Relaxed structures: Ta4InC2As

In Ta4InC2As, one As atom in 4 was replaced by Si, P or Sb. All runs used one cell of 32 atoms, in which the atoms and the lattice relaxed.

Si substituting for As in Ta4InC2As (P-6m2), 1 in 4, relaxed in r2SCAN:
{"group": "P-6m2", "cell": {"a": 6.477, "c": 13.079}, "sites": [["As", "3k", 0.0019, 0.5009, 0.5], ["C", "2i", "2/3", "1/3", 0.2682], ["C", "6n", 0.1657, 0.3315, 0.2674], ["In", "1c", "1/3", "2/3", 0], ["In", "3j", 0.335, 0.1675, 0], ["Si", "1b", 0, 0, 0.5], ["Ta", "2g", 0, 0, 0.1809], ["Ta", "2h", "1/3", "2/3", 0.3571], ["Ta", "6n", 0.3309, 0.1655, 0.3594], ["Ta", "6n", 0.5001, 0.0002, 0.1815]]}

Si substituting for As in Ta4InC2As (P-6m2), 1 in 4, relaxed in PBEsol:
{"group": "P-6m2", "cell": {"a": 6.404, "c": 13.139}, "sites": [["As", "3k", 0.0022, 0.5011, 0.5], ["C", "2i", "2/3", "1/3", 0.2673], ["C", "6n", 0.166, 0.3319, 0.2667], ["In", "1c", "1/3", "2/3", 0], ["In", "3j", 0.3345, 0.1672, 0], ["Si", "1b", 0, 0, 0.5], ["Ta", "2g", 0, 0, 0.1798], ["Ta", "2h", "1/3", "2/3", 0.3564], ["Ta", "6n", 0.3321, 0.1661, 0.358], ["Ta", "6n", 0.5001, 0.0002, 0.18]]}

Si substituting for As in Ta4InC2As (P-6m2), 1 in 4, relaxed in HSE06:
{"group": "P-6m2", "cell": {"a": 6.452, "c": 13.09}, "sites": [["As", "3k", 0.0021, 0.5011, 0.5], ["C", "2i", "2/3", "1/3", 0.2684], ["C", "6n", 0.1657, 0.3314, 0.2677], ["In", "1c", "1/3", "2/3", 0], ["In", "3j", 0.3351, 0.1676, 0], ["Si", "1b", 0, 0, 0.5], ["Ta", "2g", 0, 0, 0.1813], ["Ta", "2h", "1/3", "2/3", 0.3571], ["Ta", "6n", 0.3315, 0.1658, 0.3594], ["Ta", "6n", 0.5001, 0.0002, 0.1818]]}

P substituting for As in Ta4InC2As (P-6m2), 1 in 4, relaxed in r2SCAN:
{"group": "P-6m2", "cell": {"a": 6.49, "c": 13.004}, "sites": [["As", "3k", 0.0018, 0.5009, 0.5], ["C", "2i", "2/3", "1/3", 0.2702], ["C", "6n", 0.1663, 0.3327, 0.2677], ["In", "1c", "1/3", "2/3", 0], ["In", "3j", 0.3344, 0.1672, 0], ["P", "1b", 0, 0, 0.5], ["Ta", "2g", 0, 0, 0.1816], ["Ta", "2h", "1/3", "2/3", 0.3581], ["Ta", "6n", 0.3275, 0.1637, 0.3609], ["Ta", "6n", 0.5007, 0.0014, 0.1828]]}

P substituting for As in Ta4InC2As (P-6m2), 1 in 4, relaxed in PBEsol:
{"group": "P-6m2", "cell": {"a": 6.422, "c": 13.036}, "sites": [["As", "3k", 0.0019, 0.501, 0.5], ["C", "2i", "2/3", "1/3", 0.2696], ["C", "6n", 0.1663, 0.3326, 0.2673], ["In", "1c", "1/3", "2/3", 0], ["In", "3j", 0.3343, 0.1671, 0], ["P", "1b", 0, 0, 0.5], ["Ta", "2g", 0, 0, 0.1805], ["Ta", "2h", "1/3", "2/3", 0.3576], ["Ta", "6n", 0.3281, 0.1641, 0.3603], ["Ta", "6n", 0.5007, 0.0014, 0.1816]]}

P substituting for As in Ta4InC2As (P-6m2), 1 in 4, relaxed in HSE06:
{"group": "P-6m2", "cell": {"a": 6.466, "c": 13.011}, "sites": [["As", "3k", 0.0019, 0.501, 0.5], ["C", "2i", "2/3", "1/3", 0.2703], ["C", "6n", 0.1663, 0.3325, 0.2681], ["In", "1c", "1/3", "2/3", 0], ["In", "3j", 0.3344, 0.1672, 0], ["P", "1b", 0, 0, 0.5], ["Ta", "2g", 0, 0, 0.1821], ["Ta", "2h", "1/3", "2/3", 0.3583], ["Ta", "6n", 0.3279, 0.1639, 0.361], ["Ta", "6n", 0.5006, 0.0013, 0.1833]]}

Sb substituting for As in Ta4InC2As (P-6m2), 1 in 4, relaxed in r2SCAN:
{"group": "P-6m2", "cell": {"a": 6.492, "c": 13.227}, "sites": [["As", "3k", 0.5012, 0.0023, 0.5], ["C", "2i", "2/3", "1/3", 0.2612], ["C", "6n", 0.1669, 0.3338, 0.2656], ["In", "1c", "1/3", "2/3", 0], ["In", "3j", 0.3324, 0.1662, 0], ["Sb", "1b", 0, 0, 0.5], ["Ta", "2g", 0, 0, 0.1799], ["Ta", "2h", "1/3", "2/3", 0.357], ["Ta", "6n", 0.0027, 0.5013, 0.1787], ["Ta", "6n", 0.3419, 0.1709, 0.3527]]}

Sb substituting for As in Ta4InC2As (P-6m2), 1 in 4, relaxed in PBEsol:
{"group": "P-6m2", "cell": {"a": 6.422, "c": 13.266}, "sites": [["As", "3k", 0.5012, 0.0024, 0.5], ["C", "2i", "2/3", "1/3", 0.2606], ["C", "6n", 0.167, 0.3339, 0.2648], ["In", "1c", "1/3", "2/3", 0], ["In", "3j", 0.3324, 0.1662, 0], ["Sb", "1b", 0, 0, 0.5], ["Ta", "2g", 0, 0, 0.1787], ["Ta", "2h", "1/3", "2/3", 0.3562], ["Ta", "6n", 0.0027, 0.5013, 0.1775], ["Ta", "6n", 0.3415, 0.1708, 0.3518]]}

Sb substituting for As in Ta4InC2As (P-6m2), 1 in 4, relaxed in HSE06:
{"group": "P-6m2", "cell": {"a": 6.465, "c": 13.239}, "sites": [["As", "3k", 0.5012, 0.0025, 0.5], ["C", "2i", "2/3", "1/3", 0.262], ["C", "6n", 0.167, 0.334, 0.2659], ["In", "1c", "1/3", "2/3", 0], ["In", "3j", 0.3324, 0.1662, 0], ["Sb", "1b", 0, 0, 0.5], ["Ta", "2g", 0, 0, 0.1805], ["Ta", "2h", "1/3", "2/3", 0.3573], ["Ta", "6n", 0.0024, 0.5012, 0.1792], ["Ta", "6n", 0.3415, 0.1707, 0.353]]}
